Monoclinic Rh2Co from first principles

This crystal was modelled from Ir2Co (C2/m) by replacing Ir by Rh.

Structure relaxed by r2SCAN in the program VASP. Relaxed separately: PBEsol (VASP), the machine-learned potential PET-OMat-S and BEEF-vdW (VASP).

Computing times, on virtual CPUs of a shared Intel Xeon server
Method | k-points | One run
r2SCAN (VASP) | 14×14×6 | not given
PBEsol (VASP) | 14×14×6 | not given
BEEF-vdW (VASP) | 14×14×6 | not given
PET-OMat-S | n/a | under 1 s on 1 CPU
PBEsol+DMFT (w2dynamics) | 14×14×6 | 12 min on 16 CPUs
One run is the wall time to compute the 6-atom cell from scratch, at fixed geometry with those k-points, plus any analysis of its bands, orbitals and charges, which differs between methods. DMFT's k-points and times are for primitive cells, which can have fewer atoms, and one run covers its bands and all the iterations of its loop.

r2SCAN tends to overstate a metal's moments. BEEF-vdW is a GGA with nonlocal correlation for dispersion forces, fitted with surface chemistry in mind. The density of states is a broadened average over interpolated bands, and can be 20% or more from the value at the Fermi level itself. Bulk Rh2Co was computed with parallel spins. At its relaxed geometry under PBEsol, one antiparallel start ends about 130 meV per magnetic atom higher, and no other order was tried. That test may not hold for r2SCAN, which finds much larger moments.

The crystal is monoclinic (C2/m). Its primitive cell in POSCAR format:
Rh2Co
1.0
0 -2.6759 0
-4.8204 1.3379 -0.0138
1.5783 0 -6.0726
Co Rh
2 4
Direct
0.9698 0.9395 0.6914
0.0302 0.0605 0.3086
0.6863 0.3725 0.6324
0.3137 0.6275 0.3676
0.6364 0.2728 0.0273
0.3636 0.7272 0.9727

At 0 K, PET-OMat-S finds no imaginary vibration in a supercell of 48 atoms.

Property | Method and value
Formation energy (eV/atom) | r2SCAN gives 0.014, PBEsol gives 0.055, PET-OMat-S gives 0.044, BEEF-vdW gives 0.038
Spin moment per atom (μB) | r2SCAN gives 1.18, PBEsol gives 0.74, BEEF-vdW gives 0.95
Volume per atom (Å³) | r2SCAN gives 13.06, PBEsol gives 12.61, PET-OMat-S gives 13.16, BEEF-vdW gives 13.44
Bulk modulus (GPa) | PET-OMat-S gives 165
Density of states within 0.4 eV of E_F (states/eV per atom) | r2SCAN gives 1.11, PBEsol gives 1.44, BEEF-vdW gives 1.44

It has no band gap in r2SCAN, and the states at the Fermi level are mainly Rh d and Co d. Dynamical mean-field theory (PBEsol+DMFT in w2dynamics; U = 7.3 eV and J = 0.88 eV on Co d; U = 4.5 eV and J = 0.67 eV on Rh d) describes the paramagnet at 600 K. Such results depend on U and J. The paramagnet is a metal whose quasiparticles are damped, so its mass enhancement is rough. It has a mass enhancement of 2.0 and unscreened d moments of up to 1.0 μB.